Relaxed structures: ZrTe

Films of ZrTe with (11-20) faces were cut to different thicknesses. Each has the bulk's composition, and bare surfaces. The in-plane lattice was held at the bulk's, and all atoms relaxed.

ZrTe (P63/mmc), relaxed in PBE (VASP):
{"group": "P6_3/mmc", "cell": {"a": 3.747, "c": 7.934}, "sites": [["Te", "2c", "1/3", "2/3", 0.25], ["Zr", "2a", 0, 0, 0]]}

The (11-20) surface of ZrTe (P63/mmc), 3.7 Å film, relaxed in PBE (VASP):
8
Lattice="7.934 0 0 0 6.4908 0 0 0 14.8737" pbc="T T F"
Te 5.95 1.623 5.993
Te 1.983 4.868 5.993
Zr 0 0 7.437
Zr 3.967 0 7.437
Zr 0 3.245 7.437
Zr 3.967 3.245 7.437
Te 1.983 1.623 8.881
Te 5.95 4.868 8.881

The (11-20) surface of ZrTe (P63/mmc), 5.6 Å film, relaxed in PBE (VASP):
12
Lattice="7.934 0 0 0 6.4908 0 0 0 16.7474" pbc="T T F"
Te 5.95 1.13 6.265
Te 1.983 5.361 6.265
Zr 0 3.245 6.866
Zr 3.967 3.245 6.866
Zr 0 0 8.374
Zr 3.967 0 8.374
Te 1.983 2.021 8.374
Te 5.95 4.47 8.374
Zr 0 3.245 9.881
Zr 3.967 3.245 9.881
Te 5.95 1.13 10.483
Te 1.983 5.361 10.483

The (11-20) surface of ZrTe (P63/mmc), 7.5 Å film, relaxed in PBE (VASP):
16
Lattice="7.934 0 0 0 6.4908 0 0 0 18.6212" pbc="T T F"
Te 5.95 1.22 6.213
Te 1.983 5.271 6.213
Zr 0 3.245 6.997
Zr 3.967 3.245 6.997
Zr 0 0 8.317
Zr 3.967 0 8.317
Te 1.983 2.074 8.512
Te 5.95 4.417 8.512
Te 5.95 1.172 10.109
Te 1.983 5.319 10.109
Zr 0 3.245 10.304
Zr 3.967 3.245 10.304
Zr 0 0 11.624
Zr 3.967 0 11.624
Te 1.983 2.025 12.408
Te 5.95 4.465 12.408
